Trigonal RuRh4Pt7 from first principles

The starting structure is a calculated one from the Alexandria database (agm006053381).

Method
Structure relaxed by r2SCAN in our DFT code. Relaxed separately: PBEsol (our DFT code), the hybrid HSEsol+SOC (our DFT code) and the machine-learned potential PET-OMAD-S.

Computing times, on virtual CPUs of a shared AMD EPYC server
Method | k-points | One run
r2SCAN (our DFT code) | 13×13×1 | 47 s on 1 CPU
r2SCAN (VASP) | 13×13×1 | not given
PBEsol (our DFT code) | 13×13×1 | 30 s on 1 CPU
HSEsol+SOC (our DFT code) | 12×12×1 | 2.5 min on 16 CPUs
HSE06 (our DFT code) | 12×12×1 | 62 s on 6 CPUs
PET-OMAD-S | n/a | under 1 s on 1 CPU
One run is the wall time to compute the 12-atom cell from scratch, at fixed geometry with those k-points, plus any analysis of its bands, orbitals and charges, which differs between methods.

HSEsol+SOC tends to make a metal's bands too wide and its moments too large, so a GGA is often nearer to measurement. HSEsol is HSE06's screened hybrid on PBEsol in place of PBE. The density of states is a broadened average over interpolated bands, and can be 20% or more from the value at the Fermi level itself. The k-mesh alone can make changes of about 3% in the density of states, so its trend here is hardly resolved.

Structure
The crystal is trigonal, P-3m1 (No. 164), with a = 2.746 Å, c = 26.875 Å. Its sites are Ru 1a (0, 0, 0); Rh 2d (1/3, 2/3, 0.1648), 2d (1/3, 2/3, 0.4176); Pt 1b (0, 0, 1/2), 2c (0, 0, 0.2478), 2d (2/3, 1/3, 0.3348), 2d (2/3, 1/3, 0.0814).

Stability
At 0 K, PBEsol finds no imaginary vibration at the zone centre.

Properties
Method | Formation energy (eV/atom) | Bulk modulus (GPa) | Density of states within 0.4 eV of E_F (states/eV per atom) | Shear modulus (GPa)
r2SCAN | 0.010 | n/a | 1.46 | n/a
PBEsol | 0.010 | 295 | 1.49 | 114
HSEsol+SOC | n/a | n/a | 1.04 | n/a
PET-OMAD-S | 0.000 | 274 | n/a | 110

The hybrid HSE06 in our DFT code disagrees on the shear modulus, giving 72 GPa.